Relaxed structures from a DFT study of interstitial W in Si (Fd-3m)

They can include metastable forms and reference structures, such as a clean host or a free molecule. Learned potentials proposed many of the starting structures, and made any amorphous part.

A periodic cell (Si54W, charge +4), relaxed in r2SCAN:
55
Lattice="8.1665 -8.1665 0 8.1665 0 8.1665 0 -8.1665 8.1665" pbc="T T T"
Si 7.49 -6.145 1.998
Si 4.767 -3.4 2.043
Si 2.021 -0.679 1.998
Si 8.866 -10.217 3.386
Si 6.118 -7.467 3.386
Si 3.419 -4.75 3.405
Si 7.506 -8.828 4.697
Si 4.773 -6.114 4.752
Si 10.233 -6.112 4.801
Si 2.054 -3.394 4.751
Si 7.491 -3.375 4.787
Si 4.795 -0.684 4.784
Si 8.874 -12.908 6.11
Si 11.573 -10.214 6.107
Si 6.208 -10.133 6.138
Si 3.429 -7.461 6.113
Si 8.822 -7.508 6.117
Si 6.117 -4.759 6.108
Si 7.484 -11.605 7.481
Si 4.734 -8.851 7.481
Si 10.268 -8.811 7.458
Si 2.041 -6.127 7.485
Si 7.525 -6.064 7.458
Si 12.966 -6.139 7.496
Si 4.792 -3.373 7.482
Si 10.194 -3.362 7.498
Si 7.497 -0.665 7.452
Si 8.798 -10.11 8.741
Si 6.229 -7.531 8.743
Si 8.845 -15.655 8.817
Si 11.588 -12.912 8.806
Si 14.318 -10.181 8.814
Si 6.12 -12.917 8.857
Si 3.418 -10.21 8.857
Si 11.574 -7.462 8.854
Si 8.876 -4.759 8.855
Si 10.103 -11.496 10.184
Si 12.96 -8.839 10.164
Si 4.826 -6.241 10.178
Si 10.235 -6.1 10.21
Si 7.491 -3.374 10.162
Si 7.5 -8.837 10.263
Si 11.597 -15.733 11.537
Si 8.774 -12.904 11.537
W 11.603 -12.9 11.519
Si 14.35 -12.929 11.532
Si 11.574 -10.145 11.535
Si 6.123 -10.215 11.56
Si 8.879 -7.456 11.554
Si 10.21 -8.833 12.947
Si 7.496 -6.126 12.943
Si 12.934 -11.553 13.049
Si 14.302 -15.644 14.285
Si 8.856 -10.191 14.287
Si 11.578 -12.918 14.395

A periodic cell (Si54W, charge +4, net moment 2 μB), relaxed in r2SCAN:
55
Lattice="8.1665 -8.1665 0 8.1665 0 8.1665 0 -8.1665 8.1665" pbc="T T T"
Si 7.474 -6.134 2.049
Si 4.749 -3.421 2.046
Si 1.988 -0.731 2.01
Si 8.846 -10.208 3.449
Si 6.122 -7.482 3.401
Si 3.402 -4.771 3.401
Si 7.473 -8.834 4.764
Si 4.763 -6.125 4.754
Si 10.14 -6.114 4.775
Si 2.054 -3.415 4.763
Si 7.472 -3.42 4.771
Si 4.773 -0.753 4.769
Si 3.416 -7.473 6.114
Si 6.111 -4.776 6.113
Si 8.855 -12.902 6.153
Si 6.151 -10.201 6.151
Si 11.54 -10.214 6.152
Si 8.838 -7.514 6.154
Si 7.502 -11.553 7.501
Si 10.187 -8.867 7.503
Si 4.757 -8.837 7.468
Si 2.06 -6.125 7.468
Si 7.467 -6.124 7.47
Si 12.932 -6.126 7.54
Si 4.771 -3.413 7.467
Si 10.137 -3.344 7.577
Si 7.555 -0.742 7.576
Si 8.867 -15.602 8.846
Si 6.147 -12.908 8.84
Si 11.549 -12.901 8.833
Si 3.444 -10.196 8.845
Si 14.25 -10.222 8.846
Si 6.142 -7.513 8.835
Si 11.545 -7.51 8.837
Si 8.829 -4.817 8.848
Si 8.843 -10.209 8.869
Si 4.762 -6.125 10.128
Si 10.207 -11.562 10.203
Si 7.486 -8.853 10.205
Si 12.943 -8.83 10.21
Si 10.22 -6.121 10.215
Si 7.54 -3.353 10.173
Si 11.544 -15.688 11.488
Si 8.838 -12.907 11.537
Si 14.321 -12.897 11.492
Si 6.143 -10.226 11.536
Si 11.553 -10.193 11.537
Si 8.855 -7.511 11.542
Si 12.923 -11.5 12.935
Si 10.226 -8.831 12.937
Si 7.551 -6.137 12.946
W 12.928 -14.293 12.976
Si 8.849 -10.208 14.232
Si 14.378 -15.748 14.312
Si 11.488 -12.831 14.311

A periodic cell (Si54W, charge +4, net moment 4 μB), relaxed in r2SCAN:
55
Lattice="8.1665 -8.1665 0 8.1665 0 8.1665 0 -8.1665 8.1665" pbc="T T T"
Si 7.49 -6.134 2.015
Si 4.773 -3.395 2.041
Si 2.032 -0.675 2.014
Si 8.868 -10.205 3.389
Si 6.128 -7.467 3.389
Si 3.415 -4.753 3.379
Si 7.496 -8.838 4.722
Si 10.153 -6.18 4.833
Si 4.772 -6.108 4.753
Si 2.059 -3.396 4.753
Si 7.491 -3.367 4.774
Si 4.799 -0.674 4.775
Si 8.867 -12.915 6.101
Si 11.579 -10.206 6.1
Si 3.418 -7.465 6.1
Si 6.129 -4.756 6.1
Si 6.192 -10.141 6.173
Si 8.799 -7.536 6.174
Si 7.5 -11.595 7.479
Si 4.737 -8.834 7.479
Si 10.257 -8.841 7.48
Si 2.031 -6.135 7.467
Si 7.493 -6.079 7.48
Si 12.964 -6.135 7.486
Si 4.801 -3.367 7.468
Si 10.198 -3.37 7.487
Si 7.501 -0.668 7.477
Si 8.852 -15.647 8.82
Si 6.129 -12.916 8.837
Si 11.582 -12.918 8.778
Si 3.418 -10.204 8.838
Si 14.314 -10.188 8.819
Si 8.806 -10.146 8.786
Si 6.187 -7.528 8.786
Si 11.577 -7.469 8.836
Si 8.866 -4.758 8.836
Si 10.159 -11.499 10.142
Si 4.834 -6.176 10.143
Si 7.497 -8.837 10.235
Si 12.964 -8.829 10.179
Si 10.224 -6.11 10.205
Si 7.508 -3.37 10.179
Si 8.867 -7.468 11.548
Si 11.581 -15.691 11.556
Si 8.808 -12.918 11.556
W 11.58 -12.921 11.576
Si 14.356 -12.92 11.554
Si 6.128 -10.203 11.55
Si 11.581 -10.146 11.554
Si 10.198 -8.829 12.939
Si 7.507 -6.136 12.939
Si 13.004 -11.496 12.997
Si 14.313 -15.648 14.278
Si 11.58 -12.92 14.327
Si 8.852 -10.189 14.277

A periodic cell (Si54W, charge +2, net moment 2 μB), relaxed in r2SCAN:
55
Lattice="8.1665 -8.1665 0 8.1665 0 8.1665 0 -8.1665 8.1665" pbc="T T T"
Si 7.478 -6.128 2.045
Si 4.76 -3.409 2.045
Si 1.995 -0.724 2.018
Si 8.842 -10.214 3.441
Si 6.123 -7.484 3.408
Si 3.405 -4.766 3.408
Si 7.48 -8.84 4.764
Si 4.763 -6.126 4.757
Si 10.175 -6.113 4.774
Si 2.049 -3.409 4.764
Si 7.479 -3.41 4.759
Si 4.774 -0.714 4.773
Si 8.849 -12.916 6.146
Si 6.14 -10.205 6.146
Si 11.557 -10.208 6.145
Si 3.406 -7.484 6.119
Si 8.848 -7.498 6.144
Si 6.12 -4.768 6.119
Si 7.492 -11.563 7.49
Si 10.202 -8.853 7.491
Si 4.76 -8.841 7.473
Si 2.049 -6.129 7.471
Si 7.478 -6.122 7.471
Si 12.93 -6.127 7.512
Si 4.767 -3.41 7.472
Si 10.15 -3.359 7.549
Si 7.532 -0.74 7.551
Si 6.137 -12.917 8.846
Si 11.549 -12.913 8.832
Si 6.143 -7.506 8.833
Si 11.557 -7.5 8.848
Si 8.854 -15.622 8.851
Si 3.432 -10.201 8.853
Si 8.847 -10.209 8.851
Si 14.26 -10.225 8.861
Si 8.832 -4.797 8.859
Si 4.76 -6.129 10.122
Si 10.206 -11.563 10.193
Si 7.491 -8.852 10.192
Si 12.934 -8.84 10.211
Si 10.216 -6.122 10.211
Si 7.514 -3.378 10.196
Si 11.548 -15.677 11.475
Si 14.302 -12.915 11.511
Si 11.552 -10.204 11.549
Si 8.848 -7.504 11.548
Si 8.851 -12.915 11.551
Si 6.139 -10.206 11.552
W 12.927 -14.296 12.937
Si 12.913 -11.513 12.941
Si 10.213 -8.841 12.926
Si 7.539 -6.145 12.943
Si 14.376 -15.716 14.336
Si 11.512 -12.841 14.334
Si 8.846 -10.21 14.258

A periodic cell (Si54W), relaxed in r2SCAN:
55
Lattice="8.1665 -8.1665 0 8.1665 0 8.1665 0 -8.1665 8.1665" pbc="T T T"
Si 7.506 -6.111 2.024
Si 4.778 -3.389 2.03
Si 2.055 -0.659 2.026
Si 8.862 -10.2 3.386
Si 6.135 -7.473 3.386
Si 3.414 -4.753 3.392
Si 7.5 -8.835 4.731
Si 4.775 -6.114 4.748
Si 2.053 -3.393 4.749
Si 10.19 -6.137 4.796
Si 7.505 -3.372 4.758
Si 4.792 -0.66 4.76
Si 8.859 -12.93 6.111
Si 6.153 -10.18 6.127
Si 11.59 -10.198 6.109
Si 3.405 -7.476 6.107
Si 8.848 -7.486 6.124
Si 6.137 -4.744 6.107
Si 7.496 -11.575 7.465
Si 4.755 -8.839 7.464
Si 10.242 -8.829 7.463
Si 2.043 -6.126 7.473
Si 7.504 -6.093 7.463
Si 12.951 -6.12 7.473
Si 4.783 -3.386 7.473
Si 10.213 -3.382 7.473
Si 7.496 -0.673 7.487
Si 8.856 -15.643 8.842
Si 6.136 -12.92 8.841
Si 11.574 -12.924 8.798
Si 3.412 -10.197 8.843
Si 8.836 -10.166 8.802
Si 14.3 -10.201 8.844
Si 6.164 -7.498 8.8
Si 11.586 -7.474 8.843
Si 8.86 -4.749 8.842
Si 10.176 -11.514 10.132
Si 4.821 -6.161 10.137
Si 7.498 -8.833 10.208
Si 12.939 -8.846 10.195
Si 10.218 -6.116 10.196
Si 7.489 -3.396 10.195
Si 11.602 -15.663 11.567
Si 8.834 -12.896 11.564
W 11.578 -12.924 11.578
Si 14.327 -12.947 11.574
Si 6.137 -10.194 11.566
Si 11.559 -10.178 11.573
Si 8.858 -7.476 11.568
Si 10.201 -8.846 12.926
Si 7.491 -6.135 12.93
Si 12.977 -11.528 12.965
Si 14.309 -15.65 14.303
Si 11.582 -12.916 14.321
Si 8.85 -10.191 14.301

A periodic cell (Si54W, charge -2), relaxed in r2SCAN:
55
Lattice="8.1665 -8.1665 0 8.1665 0 8.1665 0 -8.1665 8.1665" pbc="T T T"
Si 7.491 -6.134 2.014
Si 4.754 -3.396 2.016
Si 2.032 -0.69 1.994
Si 8.847 -10.208 3.385
Si 6.132 -7.495 3.396
Si 3.393 -4.755 3.399
Si 4.761 -6.127 4.747
Si 7.485 -3.408 4.738
Si 7.49 -8.851 4.761
Si 10.204 -6.123 4.764
Si 2.036 -3.398 4.763
Si 4.765 -0.689 4.769
Si 8.834 -12.928 6.138
Si 6.128 -10.22 6.139
Si 11.568 -10.196 6.139
Si 3.399 -7.491 6.126
Si 8.86 -7.487 6.134
Si 6.125 -4.765 6.124
Si 7.481 -11.574 7.498
Si 4.765 -8.839 7.485
Si 10.217 -8.836 7.497
Si 2.051 -6.123 7.485
Si 7.473 -6.131 7.486
Si 12.939 -6.114 7.472
Si 4.759 -3.416 7.487
Si 10.179 -3.386 7.465
Si 7.509 -0.709 7.46
Si 8.837 -15.653 8.829
Si 6.107 -12.945 8.843
Si 3.4 -10.219 8.829
Si 14.292 -10.207 8.831
Si 11.593 -7.462 8.839
Si 8.845 -4.766 8.834
Si 11.585 -12.952 8.875
Si 8.849 -10.206 8.856
Si 6.104 -7.472 8.875
Si 10.212 -11.574 10.199
Si 12.938 -8.852 10.18
Si 7.482 -8.843 10.201
Si 4.766 -6.125 10.25
Si 10.203 -6.117 10.184
Si 7.493 -3.395 10.166
Si 11.498 -15.726 11.571
Si 8.86 -12.945 11.564
Si 14.358 -12.869 11.57
Si 6.113 -10.197 11.567
Si 11.58 -10.221 11.565
Si 8.834 -7.475 11.568
W 12.934 -14.288 12.934
Si 12.93 -11.557 12.938
Si 10.207 -8.85 12.907
Si 7.495 -6.123 12.938
Si 8.845 -10.215 14.266
Si 14.334 -15.69 14.409
Si 11.533 -12.88 14.402

A periodic cell (Si54W, charge -2, net moment 2 μB), relaxed in r2SCAN:
55
Lattice="8.1665 -8.1665 0 8.1665 0 8.1665 0 -8.1665 8.1665" pbc="T T T"
Si 7.493 -6.125 2.032
Si 4.771 -3.392 2.036
Si 2.032 -0.697 2.017
Si 8.846 -10.209 3.405
Si 6.126 -7.492 3.403
Si 3.401 -4.76 3.404
Si 10.222 -6.117 4.744
Si 7.489 -3.4 4.748
Si 4.775 -0.658 4.746
Si 7.485 -8.852 4.773
Si 4.764 -6.126 4.765
Si 2.041 -3.401 4.772
Si 8.826 -12.943 6.123
Si 6.108 -10.237 6.122
Si 11.585 -10.181 6.12
Si 3.396 -7.495 6.131
Si 8.868 -7.473 6.12
Si 6.131 -4.757 6.131
Si 7.479 -11.577 7.486
Si 4.772 -8.851 7.486
Si 10.217 -8.838 7.484
Si 2.036 -6.124 7.484
Si 7.492 -6.128 7.485
Si 12.933 -6.121 7.489
Si 4.755 -3.4 7.487
Si 10.194 -3.377 7.477
Si 7.501 -0.708 7.476
Si 8.839 -15.659 8.845
Si 6.115 -12.941 8.844
Si 8.848 -10.207 8.843
Si 14.29 -10.207 8.849
Si 11.579 -7.474 8.843
Si 8.854 -4.758 8.844
Si 11.569 -12.938 8.864
Si 3.405 -10.212 8.85
Si 6.123 -7.481 8.864
Si 10.205 -11.569 10.197
Si 12.923 -8.858 10.202
Si 7.489 -8.848 10.197
Si 4.764 -6.125 10.203
Si 10.201 -6.126 10.2
Si 7.496 -3.388 10.184
Si 11.512 -15.697 11.514
Si 14.341 -12.891 11.518
Si 8.864 -12.935 11.575
Si 6.124 -10.184 11.58
Si 11.569 -10.233 11.58
Si 8.829 -7.483 11.578
W 12.931 -14.291 12.924
Si 12.919 -11.592 12.917
Si 10.206 -8.851 12.916
Si 7.472 -6.129 12.915
Si 8.846 -10.211 14.277
Si 14.345 -15.685 14.4
Si 11.507 -12.904 14.398

A periodic cell (Si54W, charge -1, net moment 1 μB), relaxed in r2SCAN:
55
Lattice="8.1665 -8.1665 0 8.1665 0 8.1665 0 -8.1665 8.1665" pbc="T T T"
Si 7.509 -6.112 2.02
Si 4.779 -3.387 2.031
Si 2.055 -0.658 2.022
Si 8.856 -10.195 3.387
Si 6.139 -7.477 3.386
Si 3.415 -4.752 3.4
Si 7.499 -8.835 4.75
Si 10.176 -6.152 4.776
Si 4.78 -6.119 4.753
Si 2.048 -3.387 4.753
Si 7.509 -3.388 4.756
Si 4.778 -0.657 4.756
Si 8.855 -12.921 6.125
Si 6.148 -10.185 6.138
Si 11.583 -10.195 6.124
Si 3.412 -7.478 6.125
Si 8.851 -7.483 6.135
Si 6.139 -4.75 6.123
Si 7.5 -11.565 7.479
Si 4.769 -8.832 7.479
Si 10.23 -8.834 7.477
Si 2.059 -6.108 7.479
Si 7.501 -6.103 7.476
Si 12.94 -6.109 7.461
Si 4.764 -3.403 7.481
Si 10.226 -3.394 7.46
Si 7.495 -0.673 7.478
Si 8.861 -15.639 8.831
Si 6.132 -12.922 8.839
Si 11.573 -12.927 8.833
Si 3.411 -10.201 8.839
Si 8.833 -10.166 8.833
Si 14.296 -10.206 8.834
Si 6.169 -7.498 8.832
Si 11.586 -7.469 8.839
Si 8.866 -4.748 8.839
Si 10.176 -11.514 10.098
Si 4.818 -6.162 10.1
Si 7.5 -8.833 10.215
Si 12.938 -8.849 10.19
Si 10.218 -6.116 10.199
Si 7.486 -3.397 10.191
Si 11.594 -15.655 11.556
Si 8.845 -12.905 11.556
W 11.578 -12.923 11.559
Si 14.315 -12.936 11.565
Si 6.139 -10.194 11.575
Si 11.566 -10.187 11.563
Si 8.859 -7.476 11.577
Si 12.992 -11.514 12.945
Si 10.218 -8.848 12.924
Si 7.487 -6.118 12.925
Si 14.305 -15.645 14.295
Si 11.581 -12.92 14.283
Si 8.856 -10.195 14.295

A periodic cell (Si54W, charge -1, net moment 3 μB), relaxed in r2SCAN:
55
Lattice="8.1665 -8.1665 0 8.1665 0 8.1665 0 -8.1665 8.1665" pbc="T T T"
Si 7.511 -6.107 2.035
Si 4.779 -3.386 2.027
Si 2.065 -0.648 2.034
Si 8.865 -10.196 3.389
Si 6.133 -7.473 3.389
Si 3.413 -4.753 3.391
Si 7.499 -8.835 4.741
Si 4.785 -0.652 4.747
Si 4.773 -6.115 4.755
Si 10.191 -6.13 4.8
Si 2.056 -3.389 4.755
Si 7.504 -3.383 4.753
Si 8.861 -12.923 6.122
Si 6.145 -10.186 6.115
Si 11.591 -10.194 6.119
Si 3.405 -7.478 6.12
Si 8.851 -7.488 6.118
Si 6.134 -4.75 6.124
Si 7.49 -11.565 7.458
Si 4.763 -8.85 7.452
Si 10.231 -8.826 7.455
Si 2.071 -6.097 7.5
Si 7.505 -6.111 7.461
Si 12.947 -6.117 7.473
Si 4.758 -3.408 7.5
Si 10.213 -3.389 7.473
Si 7.498 -0.669 7.484
Si 8.865 -15.634 8.843
Si 6.141 -12.919 8.842
Si 3.41 -10.193 8.841
Si 8.827 -10.159 8.79
Si 14.297 -10.204 8.844
Si 6.171 -7.525 8.787
Si 11.585 -7.48 8.841
Si 8.851 -4.752 8.844
Si 11.584 -12.923 8.9
Si 10.113 -11.467 10.127
Si 4.896 -6.199 10.117
Si 12.933 -8.855 10.202
Si 7.5 -8.839 10.196
Si 10.216 -6.12 10.192
Si 7.482 -3.398 10.205
W 11.584 -12.92 11.525
Si 11.614 -15.633 11.55
Si 8.852 -12.893 11.56
Si 14.303 -12.95 11.56
Si 6.139 -10.192 11.562
Si 11.548 -10.197 11.558
Si 8.852 -7.482 11.561
Si 10.208 -8.849 12.917
Si 7.489 -6.122 12.918
Si 12.971 -11.532 12.974
Si 14.307 -15.643 14.296
Si 11.58 -12.92 14.322
Si 8.853 -10.195 14.297

A periodic cell (Si54W, charge +1, net moment 1 μB), relaxed in r2SCAN:
55
Lattice="8.1665 -8.1665 0 8.1665 0 8.1665 0 -8.1665 8.1665" pbc="T T T"
Si 7.478 -6.118 2.043
Si 4.771 -3.41 2.044
Si 2.023 -0.695 2.045
Si 8.844 -10.211 3.433
Si 6.122 -7.483 3.403
Si 3.405 -4.768 3.403
Si 7.478 -8.842 4.763
Si 4.764 -6.125 4.76
Si 10.167 -6.084 4.767
Si 2.048 -3.41 4.762
Si 7.489 -3.401 4.763
Si 4.8 -0.723 4.764
Si 8.845 -12.927 6.13
Si 6.128 -10.212 6.131
Si 11.565 -10.208 6.129
Si 3.403 -7.486 6.122
Si 8.848 -7.491 6.128
Si 6.124 -4.765 6.121
Si 7.489 -11.568 7.476
Si 4.763 -8.844 7.476
Si 10.207 -8.848 7.474
Si 2.044 -6.125 7.475
Si 7.482 -6.126 7.474
Si 12.93 -6.122 7.476
Si 4.764 -3.406 7.475
Si 10.169 -3.362 7.568
Si 7.522 -0.72 7.567
Si 6.129 -12.925 8.831
Si 11.554 -12.915 8.839
Si 8.848 -10.208 8.832
Si 6.14 -7.502 8.839
Si 11.566 -7.492 8.832
Si 8.862 -15.624 8.868
Si 3.431 -10.191 8.871
Si 14.261 -10.226 8.869
Si 8.83 -4.794 8.867
Si 4.763 -6.126 10.138
Si 10.2 -11.56 10.184
Si 7.495 -8.856 10.184
Si 12.923 -8.841 10.211
Si 10.215 -6.133 10.209
Si 7.5 -3.391 10.207
Si 11.556 -15.67 11.523
Si 14.304 -12.918 11.526
Si 8.847 -12.904 11.552
Si 6.151 -10.21 11.552
Si 11.543 -10.209 11.555
Si 8.847 -7.513 11.554
W 12.931 -14.291 12.934
Si 12.896 -11.53 12.934
Si 10.206 -8.85 12.931
Si 7.528 -6.163 12.935
Si 14.38 -15.745 14.315
Si 11.479 -12.838 14.318
Si 8.846 -10.208 14.288

A periodic cell (Si54W, charge +3, net moment 1 μB), relaxed in r2SCAN:
55
Lattice="8.1665 -8.1665 0 8.1665 0 8.1665 0 -8.1665 8.1665" pbc="T T T"
Si 7.488 -6.132 2.007
Si 4.769 -3.399 2.04
Si 2.035 -0.68 2.006
Si 8.869 -10.209 3.391
Si 6.124 -7.465 3.392
Si 3.415 -4.752 3.401
Si 7.502 -8.833 4.708
Si 4.773 -6.11 4.753
Si 10.227 -6.112 4.806
Si 2.057 -3.394 4.753
Si 7.489 -3.37 4.783
Si 4.797 -0.68 4.783
Si 8.876 -12.916 6.112
Si 6.177 -10.161 6.114
Si 11.577 -10.212 6.113
Si 3.42 -7.46 6.111
Si 8.831 -7.499 6.109
Si 6.12 -4.755 6.113
Si 7.477 -11.6 7.46
Si 4.735 -8.859 7.459
Si 10.261 -8.807 7.452
Si 2.048 -6.122 7.498
Si 7.525 -6.071 7.454
Si 12.964 -6.137 7.491
Si 4.785 -3.38 7.496
Si 10.197 -3.368 7.49
Si 7.5 -0.666 7.469
Si 8.801 -10.129 8.725
Si 6.206 -7.533 8.726
Si 8.85 -15.65 8.834
Si 6.124 -12.915 8.85
Si 11.585 -12.916 8.844
Si 3.419 -10.21 8.85
Si 14.315 -10.185 8.83
Si 11.576 -7.465 8.851
Si 8.87 -4.756 8.851
Si 10.092 -11.455 10.201
Si 7.498 -8.836 10.237
Si 12.96 -8.832 10.174
Si 4.874 -6.248 10.2
Si 10.228 -6.105 10.206
Si 7.501 -3.374 10.175
Si 11.605 -15.717 11.541
Si 8.785 -12.892 11.539
W 11.585 -12.916 11.507
Si 14.357 -12.943 11.537
Si 11.561 -10.142 11.539
Si 6.128 -10.206 11.556
Si 8.87 -7.465 11.554
Si 10.201 -8.831 12.947
Si 7.502 -6.133 12.946
Si 12.939 -11.556 13.005
Si 14.307 -15.648 14.294
Si 8.852 -10.191 14.294
Si 11.582 -12.917 14.381

A periodic cell (Si54W, charge +3, net moment 3 μB), relaxed in r2SCAN:
55
Lattice="8.1665 -8.1665 0 8.1665 0 8.1665 0 -8.1665 8.1665" pbc="T T T"
Si 7.492 -6.139 2.001
Si 4.767 -3.399 2.037
Si 2.028 -0.676 2.003
Si 8.867 -10.205 3.397
Si 6.13 -7.466 3.396
Si 3.415 -4.752 3.401
Si 7.496 -8.837 4.715
Si 4.775 -6.11 4.746
Si 2.056 -3.394 4.746
Si 10.164 -6.172 4.83
Si 7.496 -3.371 4.77
Si 4.793 -0.675 4.772
Si 8.866 -12.912 6.105
Si 11.573 -10.205 6.106
Si 3.424 -7.466 6.105
Si 6.132 -4.759 6.104
Si 6.191 -10.144 6.17
Si 8.802 -7.531 6.172
Si 7.494 -11.6 7.481
Si 4.736 -8.837 7.48
Si 10.258 -8.835 7.481
Si 2.028 -6.138 7.46
Si 7.501 -6.073 7.48
Si 12.962 -6.136 7.481
Si 4.804 -3.366 7.46
Si 10.201 -3.369 7.48
Si 7.499 -0.669 7.456
Si 8.847 -15.654 8.82
Si 11.581 -12.917 8.762
Si 14.317 -10.184 8.822
Si 8.802 -10.143 8.786
Si 6.192 -7.527 8.785
Si 6.123 -12.916 8.852
Si 3.419 -10.207 8.852
Si 11.575 -7.465 8.851
Si 8.873 -4.757 8.851
Si 10.163 -11.5 10.138
Si 4.827 -6.177 10.14
Si 7.497 -8.836 10.247
Si 12.968 -8.828 10.169
Si 10.229 -6.105 10.205
Si 7.506 -3.367 10.168
Si 11.576 -15.695 11.56
Si 8.807 -12.922 11.556
W 11.58 -12.921 11.551
Si 14.357 -12.916 11.556
Si 6.124 -10.21 11.558
Si 11.586 -10.144 11.557
Si 8.871 -7.463 11.557
Si 10.205 -8.83 12.936
Si 7.502 -6.132 12.937
Si 12.994 -11.504 12.996
Si 14.307 -15.646 14.285
Si 11.58 -12.921 14.339
Si 8.857 -10.191 14.285

A periodic cell (Si128W, charge +2, net moment 2 μB), relaxed in r2SCAN:
129
Lattice="10.8887 -10.8887 0 10.8887 0 10.8887 0 -10.8887 10.8887" pbc="T T T"
Si 10.205 -8.847 2.043
Si 7.487 -6.129 2.043
Si 4.756 -3.399 2.038
Si 2.044 -0.686 2.038
Si 11.568 -12.926 3.402
Si 8.846 -10.204 3.403
Si 6.129 -7.486 3.404
Si 3.407 -4.766 3.402
Si 4.707 -0.738 4.717
Si 10.207 -11.567 4.761
Si 7.487 -8.846 4.764
Si 12.923 -8.845 4.762
Si 4.766 -6.125 4.762
Si 10.207 -6.125 4.76
Si 2.038 -3.406 4.755
Si 7.488 -3.408 4.764
Si 11.577 -15.645 6.144
Si 8.844 -12.923 6.123
Si 14.275 -12.946 6.149
Si 6.124 -10.208 6.119
Si 11.563 -10.202 6.122
Si 3.409 -7.488 6.123
Si 8.849 -7.484 6.119
Si 6.131 -4.769 6.122
Si 10.21 -14.276 7.482
Si 7.486 -11.562 7.483
Si 12.919 -11.562 7.482
Si 4.77 -8.847 7.482
Si 10.202 -8.845 7.483
Si 15.619 -8.842 7.488
Si 2.056 -6.123 7.483
Si 7.487 -6.13 7.483
Si 12.922 -6.124 7.48
Si 4.771 -3.412 7.482
Si 10.208 -3.409 7.481
Si 7.492 -0.708 7.489
Si 6.127 -12.926 8.839
Si 3.406 -10.205 8.838
Si 8.85 -10.21 8.845
Si 6.123 -7.483 8.845
Si 11.566 -7.486 8.838
Si 8.846 -4.766 8.838
Si 11.578 -18.354 8.857
Si 8.869 -15.645 8.856
Si 14.293 -15.647 8.852
Si 11.574 -12.928 8.853
Si 17.001 -12.926 8.854
Si 14.292 -10.22 8.855
Si 10.217 -17.006 10.211
Si 7.487 -14.284 10.199
Si 12.93 -14.291 10.21
Si 4.764 -11.567 10.2
Si 10.209 -11.569 10.205
Si 15.646 -11.574 10.211
Si 2.049 -8.846 10.2
Si 7.486 -8.846 10.196
Si 12.923 -8.846 10.199
Si 18.374 -8.849 10.224
Si 4.763 -6.124 10.204
Si 10.208 -6.124 10.2
Si 7.486 -3.409 10.198
Si 12.93 -3.402 10.207
Si 15.596 -6.078 10.266
Si 10.251 -0.738 10.265
Si 11.581 -21.077 11.576
Si 8.859 -18.364 11.559
Si 14.288 -18.367 11.564
Si 6.145 -15.639 11.578
Si 11.572 -15.649 11.569
Si 17.006 -15.647 11.562
Si 3.406 -12.926 11.56
Si 8.854 -12.932 11.564
Si 14.289 -12.932 11.568
Si 19.713 -12.948 11.585
Si 6.127 -10.205 11.557
Si 11.575 -10.216 11.562
Si 17.003 -10.218 11.56
Si 8.845 -7.487 11.557
Si 14.274 -7.508 11.584
Si 11.568 -4.766 11.56
Si 12.928 -17.012 12.926
Si 10.21 -14.292 12.926
Si 15.65 -14.288 12.926
Si 7.487 -11.566 12.914
Si 12.933 -11.571 12.927
Si 18.375 -11.562 12.933
Si 4.765 -8.845 12.914
Si 10.212 -8.845 12.911
Si 15.66 -8.846 12.933
Si 7.486 -6.123 12.912
Si 12.924 -6.117 12.932
Si 10.216 -3.407 12.93
Si 14.282 -21.075 14.278
Si 11.568 -18.368 14.286
Si 16.996 -18.354 14.276
Si 8.853 -15.652 14.287
Si 14.287 -15.647 14.28
Si 19.715 -15.642 14.279
Si 6.146 -12.94 14.277
Si 11.573 -12.934 14.281
Si 17.007 -12.926 14.284
Si 8.87 -10.224 14.274
Si 14.296 -10.214 14.283
Si 11.577 -7.505 14.282
Si 15.643 -17.004 15.639
Si 12.93 -14.291 15.644
Si 18.373 -14.279 15.649
Si 10.219 -11.576 15.64
Si 15.653 -11.567 15.649
Si 7.479 -8.856 15.585
Si 12.944 -8.848 15.647
Si 10.242 -6.085 15.612
Si 16.966 -21.141 16.927
Si 14.291 -18.36 16.997
Si 19.776 -18.336 16.962
Si 11.569 -15.651 17
Si 16.995 -15.644 16.99
Si 8.863 -12.927 16.998
Si 14.291 -12.93 17
Si 11.581 -10.225 16.989
W 18.369 -19.74 18.372
Si 18.36 -16.955 18.383
Si 15.652 -14.281 18.369
Si 12.94 -11.569 18.369
Si 10.27 -8.861 18.382
Si 14.283 -15.643 19.713
Si 11.578 -12.938 19.714
Si 19.827 -21.147 19.775
Si 16.958 -18.29 19.776
